Relaxed structures: Na2HgSiS2Se2

In Na2HgSiS2Se2, every Hg atom was replaced by Cu, Zn or Cd. Each began in the structure of Na2HgSiS2Se2, and the atoms and the lattice relaxed within its symmetry.

Na2CuSiS2Se2 (Fmm2), unstable to distortion according to a learned potential, relaxed in PBEsol (our DFT code):
{"group": "Fmm2", "cell": {"a": 7.134, "b": 7.713, "c": 13.464}, "sites": [["Cu", "4a", 0, 0, 0.232], ["Na", "8b", 0.25, 0.25, 0.0027], ["S", "8d", 0.2378, 0, 0.6408], ["Se", "8c", 0, 0.2452, 0.835], ["Si", "4a", 0, 0, 0.735]]}

Na2CuSiS2Se2 (Fmm2), unstable to distortion according to a learned potential, relaxed in HSE06 (our DFT code):
{"group": "Fmm2", "cell": {"a": 7.182, "b": 7.919, "c": 13.403}, "sites": [["Cu", "4a", 0, 0, 0.233], ["Na", "8b", 0.25, 0.25, 0.0049], ["S", "8d", 0.2349, 0, 0.6398], ["Se", "8c", 0, 0.2389, 0.8341], ["Si", "4a", 0, 0, 0.7334]]}

Na2ZnSiS2Se2 (Fmm2), relaxed in PBEsol (our DFT code):
{"group": "Fmm2", "cell": {"a": 7.473, "b": 7.712, "c": 13.294}, "sites": [["Na", "8b", 0.25, 0.25, 0.4974], ["S", "8d", 0.2315, 0, 0.6395], ["Se", "8c", 0, 0.2349, 0.8392], ["Si", "4a", 0, 0, 0.7355], ["Zn", "4a", 0, 0, 0.2362]]}

Na2ZnSiS2Se2 (Fmm2), relaxed in HSE06 (our DFT code):
{"group": "Fmm2", "cell": {"a": 7.57, "b": 7.8, "c": 13.256}, "sites": [["Na", "8b", 0.25, 0.25, 0.4973], ["S", "8d", 0.2285, 0, 0.6396], ["Se", "8c", 0, 0.232, 0.8391], ["Si", "4a", 0, 0, 0.7351], ["Zn", "4a", 0, 0, 0.2369]]}

Na2CdSiS2Se2 (Fmm2), relaxed in PBEsol (our DFT code):
{"group": "Fmm2", "cell": {"a": 7.79, "b": 8.052, "c": 13.12}, "sites": [["Cd", "4a", 0, 0, 0.2384], ["Na", "8b", 0.25, 0.25, 0.4978], ["S", "8d", 0.2183, 0, 0.635], ["Se", "8c", 0, 0.2201, 0.843], ["Si", "4a", 0, 0, 0.734]]}

Na2CdSiS2Se2 (Fmm2), relaxed in LDA (VASP):
{"group": "Fmm2", "cell": {"a": 7.706, "b": 7.965, "c": 12.939}, "sites": [["Cd", "4a", 0, 0, 0.2381], ["Na", "8b", 0.25, 0.25, 0.4977], ["S", "8d", 0.2191, 0, 0.6337], ["Se", "8c", 0, 0.2212, 0.8445], ["Si", "4a", 0, 0, 0.7341]]}

Na2CdSiS2Se2 (Fmm2), relaxed in HSE06 (our DFT code):
{"group": "Fmm2", "cell": {"a": 7.89, "b": 8.136, "c": 13.072}, "sites": [["Cd", "4a", 0, 0, 0.2389], ["Na", "8b", 0.25, 0.25, 0.4977], ["S", "8d", 0.216, 0, 0.6353], ["Se", "8c", 0, 0.2183, 0.8427], ["Si", "4a", 0, 0, 0.7337]]}
